Tetragonal ZrFePd2 from first principles

ZrFePd2 was built from TiFePt2 (I4/mmm) by replacing Pt by Pd, then replacing Ti by Zr.

r2SCAN: meta-GGA DFT (our DFT code), gave the structure
HSE06: hybrid DFT (our DFT code), relaxed for itself
PBEsol: plane-wave DFT (our DFT code), relaxed for itself
PBEsol+SOC: plane-wave DFT (VASP), at the r2SCAN geometry

Computing times, on virtual CPUs of a shared AMD EPYC server
Method | k-points | One run
r2SCAN (our DFT code) | 12×12×12 | 1.7 min on 1 CPU
PBEsol (our DFT code) | 12×12×12 | 51 s on 1 CPU
PBEsol+SOC (VASP) | 12×12×12 | not given
r2SCAN (our DFT code, second run) | 12×12×12 | 55 s on 1 CPU
r2SCAN-L (VASP) | 12×12×12 | not given
HSEsol (our DFT code) | 10×10×10 | 76 s on 12 CPUs
HSE06 (our DFT code) | 10×10×10 | 76 s on 12 CPUs
PBEsol+DMFT (w2dynamics) | 16×16×16 | not given
One run is the wall time to compute the 4-atom cell from scratch, at fixed geometry with those k-points, plus any analysis of its bands, orbitals and charges, which differs between methods. DMFT's k-points and times are for primitive cells, which can have fewer atoms, and one run covers its bands and all the iterations of its loop.

r2SCAN tends to overstate a metal's moments. The Fermi velocity is from interpolated bands, which at times puts it 10 to 20% too low. HSE06 tends to make a metal's bands too wide and its moments too large, so a GGA is often nearer to measurement. The density of states is a broadened average over interpolated bands, and can be 20% or more from the value at the Fermi level itself. Bulk ZrFePd2 was computed with parallel spins. At its relaxed geometry under PBEsol, the lower of two antiparallel starts ends about 75 meV per magnetic atom higher, and no other order was tried.

Tetragonal, I4/mmm (No. 139), with a = 3.982 Å, c = 7.955 Å
Zr 2a (0, 0, 0)
Fe 2b (0, 0, 1/2)
Pd 4d (0, 1/2, 1/4)

At 0 K, PBEsol finds no imaginary vibration at the zone centre.

Property | r2SCAN | HSE06 | PBEsol | PBEsol+SOC
Formation energy (eV/atom) | −0.471 | −0.660 | −0.458 | n/a
Spin moment per atom (μB) | 0.66 | 0.77 | 0.59 | 0.60
Volume per atom (Å³) | 15.77 | 16.05 | 15.16 | n/a
Bulk modulus (GPa) | 161 | 150 | 177 | n/a
Density of states at E_F (states/eV per atom) | 0.58 | 0.43 | 0.72 | 0.77
Shear modulus (GPa) | 62 | 58 | 71 | n/a
Debye temperature from elasticity (K) | 341 | 331 | 362 | n/a
Highest phonon at Γ (cm⁻¹) | n/a | 229 | 214 | n/a
Mean Fermi velocity (10⁵ m/s) | 4.3 | n/a | 3.7 | n/a

It has no band gap in r2SCAN. It has none in HSEsol or HSE06 either. The force field EAM disagrees on the shear modulus, giving 37 GPa. Dynamical mean-field theory (PBEsol+DMFT in w2dynamics; U = 6.6 eV and J = 0.82 eV on Fe d; U = 5.1 eV and J = 0.7 eV on Pd d) describes the paramagnet at 600 K. Such results depend on U and J. The paramagnet is a bad metal, in which d electrons of Fe scatter too strongly to form quasiparticles, so it has no mass enhancement. It has unscreened d moments of up to 2.4 μB.